Relaxed structures: AgZn

The crystal structure of AgZn was changed from CsCl type to P-6m2 or CuPt type. The composition was held, and the atoms and the lattice relaxed within each structure's symmetry.

AgZn (Pm-3m), relaxed in PBEsol (VASP):
{"group": "Pm-3m", "cell": {"a": 3.119}, "sites": [["Ag", "1a", 0, 0, 0], ["Zn", "1b", 0.5, 0.5, 0.5]]}

AgZn (P-6m2), relaxed in PBEsol (VASP):
{"group": "P-6m2", "cell": {"a": 2.86, "c": 4.346}, "sites": [["Ag", "1f", "2/3", "1/3", 0.5], ["Zn", "1c", "1/3", "2/3", 0]]}

AgZn (P-6m2), relaxed in LDA (GPAW):
{"group": "P-6m2", "cell": {"a": 2.819, "c": 4.278}, "sites": [["Ag", "1f", "2/3", "1/3", 0.5], ["Zn", "1c", "1/3", "2/3", 0]]}

AgZn (R-3m), relaxed in PBEsol (VASP):
{"group": "R-3m", "cell": {"a": 2.829, "c": 13.298}, "sites": [["Ag", "3b", 0, 0, 0.5], ["Zn", "3a", 0, 0, 0]]}

AgZn (R-3m), relaxed in LDA (GPAW):
{"group": "R-3m", "cell": {"a": 2.797, "c": 13.028}, "sites": [["Ag", "3b", 0, 0, 0.5], ["Zn", "3a", 0, 0, 0]]}

AgZn (R-3m), relaxed in r2SCAN (GPAW):
{"group": "R-3m", "cell": {"a": 2.855, "c": 13.441}, "sites": [["Ag", "3b", 0, 0, 0.5], ["Zn", "3a", 0, 0, 0]]}
